Relaxed structures: In3GaAl3P7

In In3GaAl3P7, one In atom in 9 (site 1 of 3) was replaced by Mg, Sn or Hg. All runs used one cell of 42 atoms, in which the atoms and the lattice relaxed.

In3GaAl3P7 (R3m), relaxed in r2SCAN (our DFT code):
{"group": "R3m", "cell": {"a": 3.997, "c": 68.757}, "sites": [["Al", "3a", 0, 0, 0.1432], ["Al", "3a", 0, 0, 0.2846], ["Al", "3a", 0, 0, 0.8551], ["Ga", "3a", 0, 0, 0.4313], ["In", "3a", 0, 0, 0.5696], ["In", "3a", 0, 0, 0.7166], ["In", "3a", 0, 0, 0.999], ["P", "3a", 0, 0, 0.1088], ["P", "3a", 0, 0, 0.2503], ["P", "3a", 0, 0, 0.3971], ["P", "3a", 0, 0, 0.5324], ["P", "3a", 0, 0, 0.6797], ["P", "3a", 0, 0, 0.8206], ["P", "3a", 0, 0, 0.9617]]}

In3GaAl3P7 (started in R3m), relaxed in SOGGA (VASP):
{"group": "Cm", "cell": {"a": 6.883, "b": 3.974, "c": 22.875, "beta": 95.76}, "sites": [["Al", "2a", 0.1432, 0, 0.4296], ["Al", "2a", 0.2846, 0, 0.854], ["Al", "2a", 0.3552, 0.5, 0.5656], ["Ga", "2a", 0.4314, 0, 0.294], ["In", "2a", 0.0696, 0.5, 0.7088], ["In", "2a", 0.2167, 0.5, 0.1496], ["In", "2a", 0.4989, 0.5, 0.997], ["P", "2a", 0.0324, 0.5, 0.5974], ["P", "2a", 0.1086, 0, 0.3259], ["P", "2a", 0.1796, 0.5, 0.039], ["P", "2a", 0.2503, 0, 0.7508], ["P", "2a", 0.3205, 0.5, 0.4616], ["P", "2a", 0.3972, 0, 0.1912], ["P", "2a", 0.4618, 0.5, 0.8855]]}

Mg substituting for In (site 1 of 3) in In3GaAl3P7 (R3m), 1 in 9, relaxed in r2SCAN (our DFT code):
42
Lattice="-5.9705 -3.4467 -0.0001 -5.9709 3.4473 -0.0002 1.9897 -1.1488 -22.9974" pbc="T T T"
P -8.008 -0.026 -22.093
P 0.045 -0.026 -22.093
P -3.981 0.054 -22.093
In -7.954 0.005 -19.587
In -3.981 -0.008 -19.587
In -0.008 0.004 -19.587
P -3.981 -2.304 -18.582
P -5.966 1.152 -18.582
P -1.996 1.152 -18.582
Ga -3.981 -2.298 -16.232
Ga -5.971 1.15 -16.232
Ga -1.991 1.149 -16.232
P -5.971 -1.148 -15.485
P -1.991 -1.149 -15.485
P -3.981 2.298 -15.483
Al -5.971 -1.148 -13.114
Al -1.991 -1.149 -13.114
Al -3.981 2.298 -13.113
P -7.961 0.001 -12.373
P -3.981 0 -12.373
P 0 0 -12.376
Al -7.961 0.001 -9.993
Al -3.981 0 -9.993
Al 0 0 -9.998
P -3.982 -2.299 -9.262
P -1.989 1.148 -9.262
P -5.971 1.151 -9.262
In -3.987 -2.302 -6.703
In -1.984 1.145 -6.703
In -5.971 1.157 -6.703
P -1.999 -1.154 -5.727
P -5.971 -1.138 -5.727
P -3.971 2.293 -5.727
Al -5.971 -1.166 -3.357
Al -1.976 -1.14 -3.357
Al -3.995 2.307 -3.357
P 0 0 -2.661
P -7.961 0 -2.625
P -3.981 0 -2.625
Mg 0 0 -0.16
In -7.961 0.001 -0.053
In -3.981 0 -0.052

Mg substituting for In (site 1 of 3) in In3GaAl3P7 (R3m), 1 in 9, relaxed in PBEsol (our DFT code) (doubtful: it relaxed to a cell whose proportions differ from the given one's by over 8%):
42
Lattice="-5.9529 -3.4366 -0.0001 -5.9531 3.4371 -0.0002 1.9838 -1.1453 -22.9179" pbc="T T T"
P -7.989 -0.028 -22.016
P 0.049 -0.028 -22.016
P -3.97 0.059 -22.016
In -7.929 0.005 -19.52
In -3.969 -0.009 -19.52
In -0.009 0.005 -19.521
P -3.969 -2.298 -18.521
P -5.947 1.15 -18.521
P -1.991 1.149 -18.521
Ga -3.969 -2.291 -16.176
Ga -5.953 1.146 -16.176
Ga -1.985 1.146 -16.176
P -5.954 -1.145 -15.436
P -1.985 -1.145 -15.436
P -3.969 2.291 -15.434
Al -5.953 -1.144 -13.068
Al -1.985 -1.146 -13.068
Al -3.969 2.291 -13.067
P -7.938 0.001 -12.33
P -3.969 0 -12.33
P -0.001 0 -12.335
Al -7.937 0 -9.954
Al -3.969 0 -9.954
Al 0 0 -9.961
P -3.971 -2.292 -9.226
P -5.953 1.149 -9.227
P -1.982 1.144 -9.227
In -3.977 -2.296 -6.68
In -1.976 1.141 -6.68
In -5.953 1.156 -6.68
P -1.995 -1.152 -5.709
P -5.953 -1.132 -5.709
P -3.957 2.285 -5.709
Al -5.953 -1.157 -3.343
Al -1.974 -1.14 -3.343
Al -3.978 2.297 -3.343
P 0 0 -2.665
P -7.937 0 -2.608
P -3.969 0 -2.607
Mg -0.001 0 -0.176
In -7.938 0.001 -0.045
In -3.969 0 -0.045

Mg substituting for In (site 1 of 3) in In3GaAl3P7 (R3m), 1 in 9, relaxed in SOGGA (VASP):
42
Lattice="-5.9341 -3.4255 -0.0002 -5.9346 3.4263 -0.0003 1.9772 -1.1415 -22.8533" pbc="T T T"
P -7.965 -0.028 -21.95
P 0.05 -0.029 -21.95
P -3.958 0.061 -21.95
In -7.903 0.006 -19.464
In -3.956 -0.01 -19.464
In -0.009 0.005 -19.464
P -3.956 -2.292 -18.465
P -5.928 1.146 -18.465
P -1.984 1.146 -18.465
Ga -3.956 -2.284 -16.128
Ga -5.934 1.143 -16.128
Ga -1.978 1.142 -16.128
P -5.934 -1.141 -15.396
P -1.979 -1.142 -15.396
P -3.956 2.284 -15.394
Al -5.935 -1.14 -13.032
Al -1.98 -1.142 -13.032
Al -3.956 2.284 -13.031
P -7.913 0.001 -12.297
P -3.957 0.001 -12.297
P -0.001 0.001 -12.303
Al -7.913 0.001 -9.926
Al -3.957 0.001 -9.926
Al -0.001 0.001 -9.934
P -3.959 -2.285 -9.2
P -5.935 1.146 -9.2
P -1.977 1.141 -9.2
In -3.966 -2.289 -6.663
In -1.969 1.137 -6.663
In -5.935 1.154 -6.663
P -5.935 -1.127 -5.695
P -1.991 -1.149 -5.694
P -3.944 2.277 -5.694
Al -5.935 -1.15 -3.334
Al -1.971 -1.137 -3.333
Al -3.964 2.289 -3.333
P 0 0 -2.665
P -7.913 0.001 -2.596
P -3.957 0 -2.596
Mg -0.001 0 -0.183
In -7.913 0.001 -0.042
In -3.957 0 -0.042

Mg substituting for In (site 1 of 3) in In3GaAl3P7 (R3m), 1 in 9, relaxed in HSE06 (our DFT code):
42
Lattice="-5.9686 -3.4455 0 -5.9689 3.4462 -0.0001 1.9893 -1.1485 -22.9942" pbc="T T T"
P -8.003 -0.025 -22.088
P 0.045 -0.026 -22.088
P -3.979 0.052 -22.088
In -7.952 0.005 -19.583
In -3.979 -0.008 -19.583
In -0.007 0.004 -19.583
P -3.979 -2.303 -18.584
P -5.964 1.152 -18.584
P -1.995 1.152 -18.584
Ga -3.979 -2.297 -16.225
Ga -5.969 1.149 -16.225
Ga -1.99 1.149 -16.225
P -5.969 -1.148 -15.478
P -1.99 -1.148 -15.478
P -3.979 2.297 -15.476
Al -5.969 -1.148 -13.107
Al -1.99 -1.149 -13.107
Al -3.979 2.297 -13.106
P -7.958 0.001 -12.367
P -3.979 0 -12.367
P 0 0 -12.37
Al -7.958 0.001 -9.989
Al -3.979 0 -9.989
Al 0 0 -9.994
P -3.981 -2.298 -9.257
P -1.988 1.148 -9.257
P -5.969 1.151 -9.257
In -3.986 -2.301 -6.7
In -1.983 1.145 -6.7
In -5.969 1.157 -6.7
P -1.999 -1.154 -5.731
P -5.969 -1.137 -5.731
P -3.97 2.292 -5.731
Al -5.969 -1.165 -3.363
Al -1.975 -1.14 -3.363
Al -3.994 2.306 -3.363
P 0 0 -2.667
P -7.958 0 -2.627
P -3.979 0 -2.627
Mg 0 0 -0.171
In -7.959 0.001 -0.061
In -3.979 0 -0.061

Sn substituting for In (site 1 of 3) in In3GaAl3P7 (R3m), 1 in 9, relaxed in r2SCAN (our DFT code):
42
Lattice="-5.9899 -3.4554 0.0062 -5.9924 3.4597 0.0124 2.0329 -1.1737 -23.0764" pbc="T T T"
P -7.947 -0.017 -22.115
P -3.956 -0.024 -22.122
P 0.023 -0.013 -22.116
In -7.974 -0.003 -19.558
In -3.982 -0.008 -19.564
In 0.005 -0.003 -19.56
P -3.979 -2.314 -18.616
P -5.975 1.147 -18.61
P -1.991 1.149 -18.61
Ga -3.977 -2.316 -16.251
Ga -5.973 1.147 -16.245
Ga -1.985 1.146 -16.248
P -5.973 -1.16 -15.517
P -1.979 -1.162 -15.523
P -3.977 2.296 -15.508
Al -1.982 -1.161 -13.15
Al -5.976 -1.158 -13.144
Al -3.98 2.298 -13.137
P -7.972 -0.006 -12.4
P -3.979 -0.009 -12.407
P 0.014 -0.008 -12.418
Al -7.966 -0.009 -10.023
Al -3.973 -0.012 -10.029
Al 0.022 -0.012 -10.043
P -3.972 -2.319 -9.302
P -5.968 1.144 -9.296
P -1.971 1.138 -9.304
In -3.982 -2.316 -6.744
In -1.974 1.14 -6.746
In -5.975 1.151 -6.738
P -5.972 -1.152 -5.766
P -1.986 -1.167 -5.773
P -3.967 2.29 -5.768
Al -5.971 -1.151 -3.421
Al -1.987 -1.169 -3.427
Al -3.965 2.289 -3.423
P 0.023 -0.013 -2.772
P -3.974 -0.01 -2.653
P -7.968 -0.009 -2.647
In -7.989 0.003 -0.08
In -3.995 0.001 -0.086
Sn -0.011 0.006 -0.093

Sn substituting for In (site 1 of 3) in In3GaAl3P7 (R3m), 1 in 9, relaxed in PBEsol (our DFT code) (doubtful: it relaxed to a cell whose proportions differ from the given one's by over 8%):
42
Lattice="-5.9812 -3.4438 0.001 -5.9894 3.458 0.0019 2.002 -1.1559 -22.8559" pbc="T T T"
P -3.98 -0.009 -21.951
P 0.003 -0.002 -21.951
P -7.963 0.007 -21.95
In -7.988 0.006 -19.391
In -3.991 0.013 -19.392
In 0.005 -0.003 -19.391
P -3.986 -2.291 -18.463
P -1.991 1.15 -18.462
P -5.99 1.153 -18.462
Ga -3.987 -2.295 -16.095
Ga -5.987 1.157 -16.094
Ga -1.995 1.152 -16.095
P -5.981 -1.145 -15.393
P -1.99 -1.15 -15.394
P -3.99 2.304 -15.395
Al -5.984 -1.143 -13.02
Al -1.994 -1.148 -13.021
Al -3.993 2.306 -13.021
P -7.979 0.008 -12.303
P -3.988 0.004 -12.304
P 0.002 -0.001 -12.304
Al -7.978 0.008 -9.933
Al -3.988 0.004 -9.934
Al 0.002 -0.001 -9.933
P -3.982 -2.298 -9.213
P -5.982 1.154 -9.212
P -1.992 1.15 -9.213
In -3.982 -2.294 -6.674
In -5.986 1.152 -6.673
In -1.999 1.154 -6.674
P -5.98 -1.151 -5.705
P -1.985 -1.147 -5.706
P -3.994 2.306 -5.706
Al -2.003 -1.156 -3.367
Al -5.981 -1.131 -3.366
Al -3.978 2.297 -3.367
P -7.975 0.007 -2.647
P -3.985 0.002 -2.648
P 0.006 -0.003 -2.643
In -7.979 0.008 -0.12
In -3.989 0.004 -0.121
Sn 0.001 -0.001 -0.072

Sn substituting for In (site 1 of 3) in In3GaAl3P7 (R3m), 1 in 9, relaxed in SOGGA (VASP):
42
Lattice="-5.9625 -3.4219 0.0001 -5.9803 3.4527 0.0002 1.9942 -1.1513 -22.7607" pbc="T T T"
P -7.954 0.016 -21.86
P -3.973 0.006 -21.86
P -0.003 0.002 -21.859
In -7.985 0.023 -19.309
In -3.994 0.029 -19.309
In -0.007 0.004 -19.307
P -3.983 -2.269 -18.385
P -5.989 1.162 -18.385
P -1.996 1.153 -18.382
Ga -3.983 -2.275 -16.024
Ga -5.983 1.165 -16.024
Ga -2 1.155 -16.022
P -5.971 -1.129 -15.331
P -1.99 -1.139 -15.331
P -3.99 2.304 -15.335
Al -5.973 -1.128 -12.961
Al -1.992 -1.138 -12.961
Al -3.992 2.305 -12.964
P -7.962 0.02 -12.26
P -3.98 0.011 -12.26
P 0.001 -0.001 -12.258
Al -7.962 0.02 -9.896
Al -3.981 0.011 -9.896
Al 0 0 -9.893
P -3.969 -2.283 -9.18
P -1.989 1.148 -9.18
P -5.969 1.157 -9.18
In -3.965 -2.28 -6.653
In -5.97 1.152 -6.653
In -1.994 1.151 -6.653
P -5.958 -1.144 -5.684
P -1.97 -1.143 -5.685
P -3.984 2.3 -5.685
Al -1.991 -1.152 -3.353
Al -5.96 -1.122 -3.352
Al -3.966 2.29 -3.353
P -7.949 0.013 -2.638
P -3.968 0.002 -2.638
P 0.014 -0.008 -2.621
In -7.963 0.024 -0.123
In -3.984 0.009 -0.123
Sn -0.007 0.004 -0.072

Sn substituting for In (site 1 of 3) in In3GaAl3P7 (R3m), 1 in 9, relaxed in HSE06 (our DFT code):
42
Lattice="-5.989 -3.4539 0.0083 -5.9924 3.4597 0.0166 2.0452 -1.1808 -23.0296" pbc="T T T"
P -7.954 -0.025 -22.09
P -3.952 -0.013 -22.099
P 0.021 -0.012 -22.074
In -7.973 -0.008 -19.528
In -3.976 -0.004 -19.536
In 0.005 -0.003 -19.519
P -3.973 -2.312 -18.594
P -5.973 1.143 -18.586
P -1.989 1.149 -18.579
Ga -3.973 -2.314 -16.221
Ga -5.972 1.144 -16.212
Ga -1.985 1.146 -16.21
P -5.97 -1.161 -15.481
P -1.976 -1.163 -15.489
P -3.979 2.297 -15.473
Al -5.965 -1.163 -13.106
Al -1.972 -1.166 -13.114
Al -3.972 2.294 -13.101
P -7.961 -0.011 -12.368
P -3.967 -0.013 -12.376
P 0.025 -0.014 -12.387
Al -7.959 -0.012 -9.993
Al -3.966 -0.015 -10.001
Al 0.028 -0.016 -10.013
P -3.964 -2.321 -9.274
P -5.961 1.14 -9.265
P -1.965 1.135 -9.278
In -3.966 -2.322 -6.72
In -5.961 1.141 -6.711
In -1.963 1.133 -6.727
P -1.968 -1.171 -5.756
P -3.955 2.283 -5.752
P -5.958 -1.164 -5.747
Al -5.954 -1.157 -3.402
Al -1.972 -1.179 -3.411
Al -3.95 2.28 -3.409
P 0.042 -0.024 -2.731
P -7.955 -0.017 -2.638
P -3.959 -0.016 -2.646
In -7.998 0.008 -0.083
In -4.003 0.009 -0.092
Sn -0.034 0.02 -0.096

Hg substituting for In (site 1 of 3) in In3GaAl3P7 (R3m), 1 in 9, relaxed in r2SCAN (our DFT code):
42
Lattice="-5.9759 -3.4499 0 -5.9761 3.4503 0 1.992 -1.1501 -23.0006" pbc="T T T"
P -7.996 -0.015 -22.086
P -3.984 0.032 -22.086
P 0.027 -0.016 -22.086
In -7.963 0.003 -19.564
In -3.984 -0.005 -19.564
In -0.004 0.002 -19.564
P -3.984 -2.305 -18.579
P -5.972 1.152 -18.579
P -1.996 1.152 -18.579
Ga -3.984 -2.3 -16.226
Ga -5.976 1.151 -16.226
Ga -1.993 1.15 -16.226
P -5.976 -1.149 -15.482
P -1.992 -1.15 -15.482
P -3.984 2.3 -15.48
Al -1.992 -1.15 -13.111
Al -5.976 -1.149 -13.111
Al -3.984 2.3 -13.11
P -7.968 0 -12.372
P -3.984 0 -12.372
P 0 0 -12.374
Al -7.968 0 -9.992
Al -3.984 0 -9.992
Al 0 0 -9.996
P -3.985 -2.301 -9.263
P -1.991 1.149 -9.263
P -5.976 1.152 -9.263
In -3.989 -2.303 -6.703
In -1.986 1.147 -6.703
In -5.976 1.157 -6.703
P -1.999 -1.155 -5.735
P -5.976 -1.141 -5.735
P -3.976 2.296 -5.735
Al -5.976 -1.155 -3.373
Al -1.988 -1.148 -3.373
Al -3.988 2.303 -3.373
P 0 0 -2.696
P -7.968 0 -2.63
P -3.984 0 -2.63
Hg -0.001 0 -0.204
In -7.968 0.001 -0.07
In -3.985 0 -0.07

Hg substituting for In (site 1 of 3) in In3GaAl3P7 (R3m), 1 in 9, relaxed in PBEsol (our DFT code) (doubtful: it relaxed to a cell whose proportions differ from the given one's by over 8%):
42
Lattice="-5.9584 -3.4396 0 -5.9588 3.4403 0 1.9862 -1.1467 -22.9044" pbc="T T T"
P -7.98 -0.02 -22
P -3.973 0.041 -22
P 0.034 -0.02 -22
In -7.939 0.003 -19.49
In -3.972 -0.006 -19.49
In -0.005 0.003 -19.491
P -3.972 -2.299 -18.509
P -5.954 1.15 -18.509
P -1.99 1.149 -18.509
Ga -3.973 -2.293 -16.161
Ga -5.959 1.148 -16.161
Ga -1.987 1.147 -16.161
P -5.959 -1.146 -15.425
P -1.987 -1.146 -15.425
P -3.973 2.294 -15.423
Al -5.959 -1.146 -13.057
Al -1.987 -1.147 -13.057
Al -3.972 2.293 -13.055
P -7.945 0.001 -12.321
P -3.972 0 -12.321
P 0 0 -12.325
Al -7.945 0 -9.945
Al -3.972 0 -9.945
Al 0 0 -9.95
P -3.974 -2.294 -9.219
P -5.959 1.149 -9.219
P -1.985 1.146 -9.219
In -3.978 -2.297 -6.673
In -1.98 1.143 -6.673
In -5.958 1.154 -6.673
P -1.994 -1.151 -5.71
P -5.958 -1.138 -5.71
P -3.964 2.289 -5.71
Al -5.959 -1.151 -3.351
Al -1.982 -1.144 -3.351
Al -3.977 2.296 -3.351
P 0 0 -2.673
P -7.945 0 -2.613
P -3.972 0 -2.613
Hg -0.001 0 -0.197
In -7.945 0.001 -0.065
In -3.973 0.001 -0.065

Hg substituting for In (site 1 of 3) in In3GaAl3P7 (R3m), 1 in 9, relaxed in SOGGA (VASP):
42
Lattice="-5.9398 -3.4288 -0.0001 -5.9403 3.4296 -0.0001 1.9797 -1.143 -22.8367" pbc="T T T"
P -7.956 -0.019 -21.933
P -3.961 0.041 -21.933
P 0.033 -0.019 -21.933
In -7.914 0.004 -19.432
In -3.959 -0.007 -19.432
In -0.005 0.003 -19.432
P -3.959 -2.292 -18.451
P -5.934 1.146 -18.451
P -1.984 1.146 -18.451
Ga -3.96 -2.287 -16.112
Ga -5.939 1.144 -16.112
Ga -1.98 1.143 -16.112
P -5.94 -1.143 -15.384
P -1.98 -1.143 -15.384
P -3.96 2.286 -15.382
Al -5.94 -1.142 -13.02
Al -1.981 -1.143 -13.02
Al -3.96 2.286 -13.018
P -7.92 0.001 -12.287
P -3.96 0 -12.287
P -0.001 0 -12.291
Al -7.92 0.001 -9.916
Al -3.96 0 -9.916
Al -0.001 0 -9.921
P -3.962 -2.287 -9.192
P -5.94 1.146 -9.192
P -1.979 1.142 -9.192
In -3.966 -2.29 -6.655
In -1.974 1.14 -6.655
In -5.94 1.151 -6.655
P -5.94 -1.133 -5.694
P -1.988 -1.148 -5.694
P -3.952 2.282 -5.694
Al -5.94 -1.146 -3.34
Al -1.977 -1.141 -3.34
Al -3.964 2.289 -3.34
P 0 0 -2.666
P -7.92 0.001 -2.603
P -3.96 0 -2.603
Hg -0.001 0.001 -0.197
In -7.921 0.001 -0.064
In -3.961 0.001 -0.064

Hg substituting for In (site 1 of 3) in In3GaAl3P7 (R3m), 1 in 9, relaxed in HSE06 (our DFT code):
42
Lattice="-5.9749 -3.4496 0 -5.9749 3.4496 0 1.9918 -1.1499 -22.9919" pbc="T T T"
P -7.99 -0.014 -22.078
P -3.983 0.028 -22.078
P 0.024 -0.014 -22.078
In -7.962 0.003 -19.555
In -3.983 -0.006 -19.555
In -0.005 0.003 -19.555
P -3.983 -2.305 -18.578
P -5.971 1.152 -18.578
P -1.996 1.152 -18.578
Ga -3.983 -2.3 -16.217
Ga -5.974 1.15 -16.217
Ga -1.992 1.15 -16.217
P -5.975 -1.15 -15.473
P -1.992 -1.15 -15.473
P -3.983 2.3 -15.471
Al -1.992 -1.15 -13.102
Al -5.975 -1.149 -13.102
Al -3.983 2.3 -13.101
P -7.966 0 -12.364
P -3.983 0 -12.364
P 0 0 -12.367
Al -7.966 0 -9.987
Al -3.983 0 -9.987
Al 0 0 -9.99
P -3.985 -2.301 -9.256
P -1.99 1.149 -9.256
P -5.975 1.151 -9.256
In -3.989 -2.303 -6.699
In -1.986 1.147 -6.699
In -5.975 1.156 -6.699
P -1.999 -1.154 -5.737
P -5.975 -1.141 -5.737
P -3.976 2.295 -5.737
Al -5.975 -1.157 -3.377
Al -1.985 -1.146 -3.377
Al -3.99 2.303 -3.376
P 0 0 -2.691
P -7.966 0 -2.633
P -3.983 0 -2.633
Hg 0 0 -0.196
In -7.966 0 -0.079
In -3.983 0 -0.079
